Relaxed structures: LaGa2

Biaxial strain was applied to LaGa2 in the (0001) plane. Positive strain is tensile. The atoms and the rest of the lattice relaxed, so that the only stress is the imposed one.

LaGa2 (P6/mmm), relaxed in PBEsol (GPAW):
{"group": "P6/mmm", "cell": {"a": 4.296, "c": 4.368}, "sites": [["Ga", "2d", "1/3", "2/3", 0.5], ["La", "1a", 0, 0, 0]]}

LaGa2 (P6/mmm), relaxed in AM05 (VASP):
{"group": "P6/mmm", "cell": {"a": 4.274, "c": 4.375}, "sites": [["Ga", "2d", "1/3", "2/3", 0.5], ["La", "1a", 0, 0, 0]]}

LaGa2 (P6/mmm), -1.5% biaxial strain in the (0001) plane, relaxed in PBEsol (GPAW):
{"group": "P6/mmm", "cell": {"a": 4.231, "c": 4.417}, "sites": [["Ga", "2d", "1/3", "2/3", 0.5], ["La", "1a", 0, 0, 0]]}

LaGa2 (P6/mmm), -0.75% biaxial strain in the (0001) plane, relaxed in PBEsol (GPAW):
{"group": "P6/mmm", "cell": {"a": 4.263, "c": 4.393}, "sites": [["Ga", "2d", "1/3", "2/3", 0.5], ["La", "1a", 0, 0, 0]]}

LaGa2 (P6/mmm), -0.75% biaxial strain in the (0001) plane, relaxed in r2SCAN (GPAW):
{"group": "P6/mmm", "cell": {"a": 4.273, "c": 4.506}, "sites": [["Ga", "2d", "1/3", "2/3", 0.5], ["La", "1a", 0, 0, 0]]}

LaGa2 (P6/mmm), +0.75% biaxial strain in the (0001) plane, relaxed in PBEsol (GPAW):
{"group": "P6/mmm", "cell": {"a": 4.328, "c": 4.342}, "sites": [["Ga", "2d", "1/3", "2/3", 0.5], ["La", "1a", 0, 0, 0]]}

LaGa2 (P6/mmm), +0.75% biaxial strain in the (0001) plane, relaxed in r2SCAN (GPAW):
{"group": "P6/mmm", "cell": {"a": 4.338, "c": 4.466}, "sites": [["Ga", "2d", "1/3", "2/3", 0.5], ["La", "1a", 0, 0, 0]]}

LaGa2 (P6/mmm), +1.5% biaxial strain in the (0001) plane, relaxed in PBEsol (GPAW):
{"group": "P6/mmm", "cell": {"a": 4.36, "c": 4.316}, "sites": [["Ga", "2d", "1/3", "2/3", 0.5], ["La", "1a", 0, 0, 0]]}

LaGa2 (P6/mmm), +1.5% biaxial strain in the (0001) plane, relaxed in AM05 (VASP):
{"group": "P6/mmm", "cell": {"a": 4.339, "c": 4.327}, "sites": [["Ga", "2d", "1/3", "2/3", 0.5], ["La", "1a", 0, 0, 0]]}

LaGa2 (P6/mmm), +1.5% biaxial strain in the (0001) plane, relaxed in r2SCAN (GPAW):
{"group": "P6/mmm", "cell": {"a": 4.37, "c": 4.446}, "sites": [["Ga", "2d", "1/3", "2/3", 0.5], ["La", "1a", 0, 0, 0]]}

LaGa2 (P6/mmm), +1.5% biaxial strain in the (0001) plane, other dimensions held, relaxed in PBEsol (GPAW):
{"group": "P6/mmm", "cell": {"a": 4.36, "c": 4.368}, "sites": [["Ga", "2d", "1/3", "2/3", 0.5], ["La", "1a", 0, 0, 0]]}

LaGa2 (P6/mmm), +1.5% biaxial strain in the (0001) plane, other dimensions held, relaxed in r2SCAN (GPAW):
{"group": "P6/mmm", "cell": {"a": 4.37, "c": 4.485}, "sites": [["Ga", "2d", "1/3", "2/3", 0.5], ["La", "1a", 0, 0, 0]]}
